Trigonal Ru2RhNiAl4 from first principles

The starting structure is that of RuNiAl2 (Fm-3m), with 1/2 of the Ni replaced by Rh in one ordered arrangement.

How was it computed?
PBE: plane-wave DFT (Quantum ESPRESSO), gave the structure
PET-OMat-S: machine-learned potential, relaxed for itself

Computing times, on virtual CPUs of a shared server
Method | k-points | One run
PBE (Quantum ESPRESSO) | 10×10×10 | 4 min on 8 CPUs
SCAN (VASP) | 10×10×10 | not given
PET-OMat-S | n/a | under 1 s on 1 CPU
One run is the wall time to compute the 8-atom cell from scratch, at fixed geometry with those k-points, plus any analysis of its bands, orbitals and charges, which differs between methods.

The density of states is a broadened average over interpolated bands, and can be 20% or more from the value at the Fermi level itself. The properties listed below are for a state with no moment on Ni. The k-mesh alone can make changes of about 3% in the density of states, so its trend here is hardly resolved.

Where are the atoms?
Trigonal, R-3m (No. 166, hexagonal axes), with a = 4.205 Å, c = 20.590 Å
Al 6c (0, 0, 0.3756), 6c (0, 0, 0.1253)
Ni 3b (0, 0, 1/2)
Ru 6c (0, 0, 0.2480)
Rh 3a (0, 0, 0)

What does the calculation predict?
Property | PBE | PET-OMat-S
Formation energy (eV/atom) | −0.807 | −0.804
Volume per atom (Å³) | 13.14 | 13.12
Bulk modulus (GPa) | n/a | 187
Density of states at E_F (states/eV per atom) | 0.19 | n/a

It has no band gap in PBE.

What is known of its stability?
At 0 K, PET-OMat-S finds no imaginary vibration in a supercell of 32 atoms.